Relaxed structures: Mg4SeTe3

In Mg4SeTe3, one Se atom in 4 was replaced by As, Br or Bi. All runs used one cell of 32 atoms, in which the atoms and the lattice relaxed.

As substituting for Se in Mg4SeTe3 (R3m), 1 in 4, spin-polarized, relaxed in r2SCAN (VASP):
{"group": "R3m", "cell": {"a": 8.992, "c": 43.646}, "sites": [["As", "3a", 0, 0, 0.3203], ["Mg", "3a", 0, 0, 0.258], ["Mg", "3a", 0, 0, 0.5056], ["Mg", "3a", 0, 0, 0.7525], ["Mg", "3a", 0, 0, 0.9998], ["Mg", "9b", 0.0014, 0.5007, 0.2593], ["Mg", "9b", 0.1668, 0.3336, 0.0858], ["Mg", "9b", 0.1671, 0.3341, 0.839], ["Mg", "9b", 0.1677, 0.3354, 0.3321], ["Se", "9b", 0.1668, 0.3336, 0.6511], ["Te", "3a", 0, 0, 0.0638], ["Te", "3a", 0, 0, 0.5695], ["Te", "3a", 0, 0, 0.8169], ["Te", "9b", 0.0003, 0.5001, 0.0635], ["Te", "9b", 0.0007, 0.5004, 0.5699], ["Te", "9b", 0.1667, 0.3334, 0.15]]}

As substituting for Se in Mg4SeTe3 (R3m), 1 in 4, spin-polarized, relaxed in PBEsol (VASP):
{"group": "R3m", "cell": {"a": 8.962, "c": 43.497}, "sites": [["As", "3a", 0, 0, 0.6795], ["Mg", "3a", 0, 0, 0.0005], ["Mg", "3a", 0, 0, 0.2476], ["Mg", "3a", 0, 0, 0.4942], ["Mg", "3a", 0, 0, 0.7407], ["Mg", "9b", 0.0001, 0.5, 0.2476], ["Mg", "9b", 0.0005, 0.5002, 0.0017], ["Mg", "9b", 0.001, 0.5005, 0.4942], ["Mg", "9b", 0.1671, 0.3343, 0.0739], ["Se", "9b", 0.0005, 0.5002, 0.6819], ["Te", "3a", 0, 0, 0.1833], ["Te", "3a", 0, 0, 0.4303], ["Te", "3a", 0, 0, 0.9363], ["Te", "9b", 0.0002, 0.5001, 0.1835], ["Te", "9b", 0.1668, 0.3337, 0.7634], ["Te", "9b", 0.167, 0.334, 0.2701]]}

Br substituting for Se in Mg4SeTe3 (R3m), 1 in 4, spin-polarized, relaxed in r2SCAN (VASP):
{"group": "R3m", "cell": {"a": 9.029, "c": 43.813}, "sites": [["Br", "3a", 0, 0, 0.683], ["Mg", "3a", 0, 0, 0], ["Mg", "3a", 0, 0, 0.2469], ["Mg", "3a", 0, 0, 0.4946], ["Mg", "3a", 0, 0, 0.7443], ["Mg", "9b", 0.0001, 0.5001, 0.4945], ["Mg", "9b", 0.0274, 0.5137, 0.9993], ["Mg", "9b", 0.1672, 0.3345, 0.5804], ["Mg", "9b", 0.1674, 0.3348, 0.0745], ["Se", "9b", 0.002, 0.501, 0.6826], ["Te", "3a", 0, 0, 0.1831], ["Te", "3a", 0, 0, 0.4307], ["Te", "3a", 0, 0, 0.9361], ["Te", "9b", 0.1667, 0.3335, 0.5166], ["Te", "9b", 0.1669, 0.3338, 0.2693], ["Te", "9b", 0.1675, 0.3351, 0.7637]]}

Br substituting for Se in Mg4SeTe3 (R3m), 1 in 4, spin-polarized, relaxed in PBEsol (VASP):
{"group": "R3m", "cell": {"a": 9.008, "c": 43.73}, "sites": [["Br", "3a", 0, 0, 0.6826], ["Mg", "3a", 0, 0, 0.0004], ["Mg", "3a", 0, 0, 0.2469], ["Mg", "3a", 0, 0, 0.4947], ["Mg", "3a", 0, 0, 0.744], ["Mg", "9b", 0.0003, 0.5002, 0.4944], ["Mg", "9b", 0.0273, 0.5137, 0.9993], ["Mg", "9b", 0.1674, 0.3348, 0.0745], ["Mg", "9b", 0.1674, 0.3349, 0.5804], ["Se", "9b", 0.0023, 0.5011, 0.6825], ["Te", "3a", 0, 0, 0.183], ["Te", "3a", 0, 0, 0.4308], ["Te", "3a", 0, 0, 0.9364], ["Te", "9b", 0.1668, 0.3336, 0.5166], ["Te", "9b", 0.167, 0.334, 0.2693], ["Te", "9b", 0.1675, 0.3351, 0.7638]]}

Bi substituting for Se in Mg4SeTe3 (R3m), 1 in 4, spin-polarized, relaxed in r2SCAN (VASP):
{"group": "R3m", "cell": {"a": 9.056, "c": 43.81}, "sites": [["Bi", "3a", 0, 0, 0.6792], ["Mg", "3a", 0, 0, 0.2461], ["Mg", "3a", 0, 0, 0.4946], ["Mg", "3a", 0, 0, 0.7471], ["Mg", "3a", 0, 0, 0.9996], ["Mg", "9b", 0.0002, 0.5001, 0.2475], ["Mg", "9b", 0.0002, 0.5001, 0.4949], ["Mg", "9b", 0.0217, 0.5108, 0.9999], ["Mg", "9b", 0.1678, 0.3356, 0.0742], ["Se", "9b", 0.0015, 0.5007, 0.6824], ["Te", "3a", 0, 0, 0.1826], ["Te", "3a", 0, 0, 0.4305], ["Te", "3a", 0, 0, 0.9359], ["Te", "9b", 0.0001, 0.5001, 0.1833], ["Te", "9b", 0.0024, 0.5012, 0.9354], ["Te", "9b", 0.1692, 0.3383, 0.7642]]}

Bi substituting for Se in Mg4SeTe3 (R3m), 1 in 4, spin-polarized, relaxed in PBEsol (VASP):
{"group": "R3m", "cell": {"a": 9.033, "c": 43.636}, "sites": [["Bi", "3a", 0, 0, 0.3212], ["Mg", "3a", 0, 0, 0.0003], ["Mg", "3a", 0, 0, 0.2539], ["Mg", "3a", 0, 0, 0.5054], ["Mg", "3a", 0, 0, 0.7539], ["Mg", "9b", 0.0022, 0.5011, 0.2591], ["Mg", "9b", 0.1668, 0.3337, 0.0857], ["Mg", "9b", 0.167, 0.334, 0.8385], ["Mg", "9b", 0.1776, 0.3553, 0.3332], ["Se", "9b", 0.1678, 0.3356, 0.6511], ["Te", "3a", 0, 0, 0.0641], ["Te", "3a", 0, 0, 0.5695], ["Te", "3a", 0, 0, 0.8175], ["Te", "9b", 0.005, 0.5025, 0.5692], ["Te", "9b", 0.1668, 0.3336, 0.1499], ["Te", "9b", 0.1679, 0.3357, 0.3977]]}
